Relaxed structures: YAgSSe

In YAgSSe, every Y atom was replaced by Sc, In, La or Lu. Each began in the structure of YAgSSe, and the atoms and the lattice relaxed within its symmetry.

YAgSSe (R-3m), relaxed in N12 (VASP):
{"group": "R-3m", "cell": {"a": 4.363, "c": 32.691}, "sites": [["Ag", "6c", 0, 0, 0.191], ["S", "6c", 0, 0, 0.3026], ["Se", "6c", 0, 0, 0.1084], ["Y", "6c", 0, 0, 0.3878]]}

YAgSSe (R-3m), relaxed in r2SCAN+SOC (our DFT code):
{"group": "R-3m", "cell": {"a": 4.4, "c": 33.409}, "sites": [["Ag", "6c", 0, 0, 0.1902], ["S", "6c", 0, 0, 0.3029], ["Se", "6c", 0, 0, 0.1086], ["Y", "6c", 0, 0, 0.3881]]}

YAgSSe (R-3m), relaxed in optB88-vdW (CP2K):
{"group": "R-3m", "cell": {"a": 4.417, "c": 33.527}, "sites": [["Ag", "6c", 0, 0, 0.1903], ["S", "6c", 0, 0, 0.3032], ["Se", "6c", 0, 0, 0.107], ["Y", "6c", 0, 0, 0.3874]]}

ScAgSSe (R-3m), relaxed in PBEsol (our DFT code):
{"group": "R-3m", "cell": {"a": 4.182, "c": 32.14}, "sites": [["Ag", "6c", 0, 0, 0.1903], ["S", "6c", 0, 0, 0.3037], ["Sc", "6c", 0, 0, 0.3859], ["Se", "6c", 0, 0, 0.105]]}

ScAgSSe (R-3m), relaxed in N12 (VASP):
{"group": "R-3m", "cell": {"a": 4.192, "c": 32.025}, "sites": [["Ag", "6c", 0, 0, 0.1906], ["S", "6c", 0, 0, 0.3034], ["Sc", "6c", 0, 0, 0.3846], ["Se", "6c", 0, 0, 0.1045]]}

ScAgSSe (R-3m), relaxed in HSE06 (our DFT code):
{"group": "R-3m", "cell": {"a": 4.235, "c": 32.582}, "sites": [["Ag", "6c", 0, 0, 0.1907], ["S", "6c", 0, 0, 0.3036], ["Sc", "6c", 0, 0, 0.3851], ["Se", "6c", 0, 0, 0.1047]]}

InAgSSe (R-3m), unstable to distortion according to a learned potential, relaxed in r2SCAN (our DFT code):
{"group": "R-3m", "cell": {"a": 3.98, "c": 40.584}, "sites": [["Ag", "6c", 0, 0, 0.1855], ["In", "6c", 0, 0, 0.4007], ["S", "6c", 0, 0, 0.294], ["Se", "6c", 0, 0, 0.1128]]}

InAgSSe (R-3m), unstable to distortion according to a learned potential, relaxed in PBEsol (our DFT code):
{"group": "R-3m", "cell": {"a": 3.952, "c": 39.715}, "sites": [["Ag", "6c", 0, 0, 0.1858], ["In", "6c", 0, 0, 0.4], ["S", "6c", 0, 0, 0.2956], ["Se", "6c", 0, 0, 0.1129]]}

InAgSSe (R-3m), unstable to distortion according to a learned potential, relaxed in HSE06 (our DFT code):
{"group": "R-3m", "cell": {"a": 3.988, "c": 41.611}, "sites": [["Ag", "6c", 0, 0, 0.1856], ["In", "6c", 0, 0, 0.4035], ["S", "6c", 0, 0, 0.29], ["Se", "6c", 0, 0, 0.1144]]}

LaAgSSe (R-3m), relaxed in PBEsol (our DFT code):
{"group": "R-3m", "cell": {"a": 4.533, "c": 32.821}, "sites": [["Ag", "6c", 0, 0, 0.1955], ["La", "6c", 0, 0, 0.3911], ["S", "6c", 0, 0, 0.3027], ["Se", "6c", 0, 0, 0.113]]}

LaAgSSe (R-3m), relaxed in N12 (VASP):
{"group": "R-3m", "cell": {"a": 4.548, "c": 33.005}, "sites": [["Ag", "6c", 0, 0, 0.1937], ["La", "6c", 0, 0, 0.3902], ["S", "6c", 0, 0, 0.3023], ["Se", "6c", 0, 0, 0.112]]}

LaAgSSe (R-3m), relaxed in HSE06 (our DFT code):
{"group": "R-3m", "cell": {"a": 4.599, "c": 33.55}, "sites": [["Ag", "6c", 0, 0, 0.194], ["La", "6c", 0, 0, 0.39], ["S", "6c", 0, 0, 0.3025], ["Se", "6c", 0, 0, 0.1121]]}

LuAgSSe (R-3m), relaxed in PBEsol (our DFT code):
{"group": "R-3m", "cell": {"a": 4.281, "c": 32.682}, "sites": [["Ag", "6c", 0, 0, 0.1904], ["Lu", "6c", 0, 0, 0.388], ["S", "6c", 0, 0, 0.3034], ["Se", "6c", 0, 0, 0.1077]]}

LuAgSSe (R-3m), relaxed in N12 (VASP):
{"group": "R-3m", "cell": {"a": 4.306, "c": 32.674}, "sites": [["Ag", "6c", 0, 0, 0.1905], ["Lu", "6c", 0, 0, 0.3872], ["S", "6c", 0, 0, 0.3027], ["Se", "6c", 0, 0, 0.1075]]}

LuAgSSe (R-3m), relaxed in r2SCAN+SOC (our DFT code):
{"group": "R-3m", "cell": {"a": 4.317, "c": 33.357}, "sites": [["Ag", "6c", 0, 0, 0.1894], ["Lu", "6c", 0, 0, 0.3873], ["S", "6c", 0, 0, 0.3031], ["Se", "6c", 0, 0, 0.1072]]}

LuAgSSe (R-3m), relaxed in HSE06 (our DFT code):
{"group": "R-3m", "cell": {"a": 4.351, "c": 33.188}, "sites": [["Ag", "6c", 0, 0, 0.1909], ["Lu", "6c", 0, 0, 0.3873], ["S", "6c", 0, 0, 0.303], ["Se", "6c", 0, 0, 0.1076]]}

InAgSSe (R-3m), held on the lattice of YAgSSe, relaxed in r2SCAN (our DFT code):
{"group": "R-3m", "cell": {"a": 4.401, "c": 33.406}, "sites": [["Ag", "6c", 0, 0, 0.1886], ["In", "6c", 0, 0, 0.389], ["S", "6c", 0, 0, 0.3006], ["Se", "6c", 0, 0, 0.1089]]}

InAgSSe (R-3m), held on the lattice of YAgSSe, relaxed in PBEsol (our DFT code):
{"group": "R-3m", "cell": {"a": 4.353, "c": 32.683}, "sites": [["Ag", "6c", 0, 0, 0.1892], ["In", "6c", 0, 0, 0.3892], ["S", "6c", 0, 0, 0.301], ["Se", "6c", 0, 0, 0.1092]]}

InAgSSe (R-3m), held on the lattice of YAgSSe, relaxed in N12 (VASP):
{"group": "R-3m", "cell": {"a": 4.364, "c": 32.679}, "sites": [["Ag", "6c", 0, 0, 0.1898], ["In", "6c", 0, 0, 0.3886], ["S", "6c", 0, 0, 0.3005], ["Se", "6c", 0, 0, 0.1091]]}

InAgSSe (R-3m), held on the lattice of YAgSSe, relaxed in HSE06 (our DFT code):
{"group": "R-3m", "cell": {"a": 4.413, "c": 33.189}, "sites": [["Ag", "6c", 0, 0, 0.1895], ["In", "6c", 0, 0, 0.3885], ["S", "6c", 0, 0, 0.3004], ["Se", "6c", 0, 0, 0.1085]]}
